BaSn2O5 (C2/m)

BaSn2O5 was modelled from BaTi2O5 (C2/m) by replacing Ti by Sn.

How was it computed?
The geometry is from r2SCAN (VASP, 520 eV cutoff) under symmetry constraints. Single-point runs followed with the hybrid HSE06 (VASP). Values from PBEsol (VASP) follow a separate relaxation.

Computing times, on virtual CPUs of a shared Intel Xeon server
Method | k-points | One run
r2SCAN (VASP) | 8×8×3 | not given
r2SCAN (GPAW) | 8×8×3 | 87 min on 8 CPUs
PBEsol (VASP) | 8×8×3 | not given
HSE06 (VASP) | 4×4×2 | not given
One run is the wall time to compute the 24-atom cell from scratch, at fixed geometry with those k-points, plus any analysis of its bands, orbitals and charges, which differs between methods. Semilocal runs correct the energies, forces and stresses of HSE06 (VASP) for a coarse k-mesh, and a single run's time leaves them out.

The HSE06 k-mesh is coarse, which can put its gap about 0.1 eV off.

Where are the atoms?
data_BaSn2O5
_symmetry_space_group_name_H-M 'C2/m'
_symmetry_Int_Tables_number 12
_cell_length_a 17.968
_cell_length_b 4.09
_cell_length_c 9.862
_cell_angle_alpha 90
_cell_angle_beta 100.63
_cell_angle_gamma 90
loop_
_atom_site_label
_atom_site_fract_x
_atom_site_fract_y
_atom_site_fract_z
O1 0 0.5 0.5
O2 0.04 0 0.725
O3 0.1829 0 0.1654
O4 0.764 0 0.0965
O5 0.2973 0 0.6204
O6 0.3521 0 0.3121
O7 0.3846 0 0.0348
O8 0.5483 0 0.1888
Sn1 0.2924 0 0.1228
Sn2 0.6586 0 0.1816
Sn3 0.4642 0 0.2965
Ba1 0 0 0
Ba2 0.149 0 0.5028

What does the calculation predict?
Property | r2SCAN | HSE06 | PBEsol
Band gap (eV) | 1.97 | 2.97 | 1.29
Formation energy (eV/atom) | −2.175 | n/a | −2.040
Volume per atom (Å³) | 14.84 | n/a | 14.76
Harmonic-mean electron mass (m_e) | 0.302 | n/a | 0.271
Harmonic-mean hole mass (m_e) | 4.39 | n/a | 4.82

In r2SCAN the gap is indirect; the valence edge is mainly O p; the conduction edge is mainly Sn s and O s.

What is known of its stability?
At 0 K, the machine-learned potential PET-OMat-S finds it unstable, with imaginary vibration at the zone centre (down to 49i cm⁻¹).